La2TeS (R-3m)

La2TeS was built from Y2TeS (P63/mmc; itself a constructed crystal) by relaxing it anew from a structure of space group R-3m, then replacing Y by La.

The geometry is from PBEsol (our DFT code, 420 eV cutoff) under symmetry constraints. Values from the hybrid HSE06 (our DFT code), the machine-learned potential PET-OMat-S and r2SCAN (VASP) follow a separate relaxation.

Computing times, on virtual CPUs of a shared AMD EPYC server
Method | k-points | One run
PBEsol (our DFT code) | 11×11×11 | 50 s on 1 CPU
r2SCAN (VASP) | 11×11×11 | not given
HISS (our DFT code) | 6×6×6 | 3 min on 2 CPUs
HSE06 (our DFT code) | 9×9×9 | 3 min on 8 CPUs
PET-OMat-S | n/a | under 1 s on 1 CPU
One run is the wall time to compute the 4-atom cell from scratch, at fixed geometry with those k-points, plus any analysis of its bands, orbitals and charges, which differs between methods.

The formation energy's elemental references include the S8 molecule. The Fermi velocity is from interpolated bands, which at times puts it 10 to 20% too low. HSE06 tends to make a metal's bands too wide and its moments too large, so a GGA is often nearer to measurement. The density of states is a broadened average over interpolated bands, and can be 20% or more from the value at the Fermi level itself.

Formation energy (eV/atom): PBEsol gives −1.929, HSE06 gives −2.097, PET-OMat-S gives −1.879, r2SCAN gives −2.147
Volume per atom (Å³): PBEsol gives 28.35, HSE06 gives 29.27, PET-OMat-S gives 29.53, r2SCAN gives 29.66
Bulk modulus (GPa): PET-OMat-S gives 62
Density of states at E_F (states/eV per atom): PBEsol gives 0.40, HSE06 gives 0.24, r2SCAN gives 0.34
Mean Fermi velocity (10⁵ m/s): PBEsol gives 3.8, HSE06 gives 4.3, r2SCAN gives 3.7

It has no band gap in PBEsol, and the states at the Fermi level are mainly La d and La f. It has none in HSE06 either.

At 0 K, PET-OMat-S finds no imaginary vibration in a supercell of 16 atoms.

The crystal is trigonal (R-3m). Its primitive cell in POSCAR format:
La2TeS
1.0
2.1315 3.6918 0
-2.1315 3.6918 0
0 -2.4612 7.2051
S La Te
1 2 1
Direct
0.5 0.5 0.5
0.237 0.237 0.7111
0.763 0.763 0.2889
0 0 0